HfSnS2Te2 (Imma)

The starting structure is that of SnS2 (Fd-3m), with 1/2 of the Sn replaced by Hf and 1/2 of the S replaced by Te in one ordered arrangement.

VASP relaxed the cell in r2SCAN, with PBE PAW potentials (S, Sn_d, Te, Hf_pv), a 450 eV cutoff, Gaussian smearing of 0.1 eV. That geometry also served for LDA (GPAW). A copy was also relaxed with PBEsol (VASP) and the machine-learned potential PET-MAD-S 1.6.

Computing times, on virtual CPUs of a shared Intel Xeon server
Method | k-points | One run
r2SCAN (VASP) | 6×6×6 | not given
r2SCAN (GPAW) | 6×6×6 | 6.9 min on 8 CPUs
PBEsol (VASP) | 6×6×6 | not given
LDA (GPAW) | 6×6×6 | 3.6 min on 6 CPUs
SCAN (VASP) | 6×6×6 | not given
PET-MAD-S 1.6 | n/a | under 1 s on 1 CPU
One run is the wall time to compute the 12-atom cell from scratch, at fixed geometry with those k-points, plus any analysis of its bands, orbitals and charges, which differs between methods.

The formation energy's elemental references include the S8 molecule. The density of states is a broadened average over interpolated bands, and can be 20% or more from the value at the Fermi level itself.

The crystal is orthorhombic, Imma (No. 74), with a = 7.852 Å, b = 8.078 Å, c = 10.631 Å. Its sites are S 8h (0, 0.028, 0.2651); Sn 4c (1/4, 1/4, 1/4); Te 8i (0.236, 3/4, 0.0236); Hf 4b (0, 0, 1/2).

At 0 K, local-orbital rev-vdW-DF2 in the program CP2K finds no imaginary vibration at the zone centre.

Formation energy (eV/atom): r2SCAN gives −0.748, PBEsol gives −0.629, PET-MAD-S 1.6 gives −0.791
Volume per atom (Å³): r2SCAN gives 28.09, PBEsol gives 26.62, PET-MAD-S 1.6 gives 27.56
Bulk modulus (GPa): PET-MAD-S 1.6 gives 35
Density of states within 0.4 eV of E_F (states/eV per atom): r2SCAN gives 0.26, PBEsol gives 0.33, LDA gives 0.37
Shear modulus (GPa): PET-MAD-S 1.6 gives 20
Debye temperature from elasticity (K): PET-MAD-S 1.6 gives 198
Highest phonon at Γ (cm⁻¹): PET-MAD-S 1.6 gives 292

It has no band gap in r2SCAN.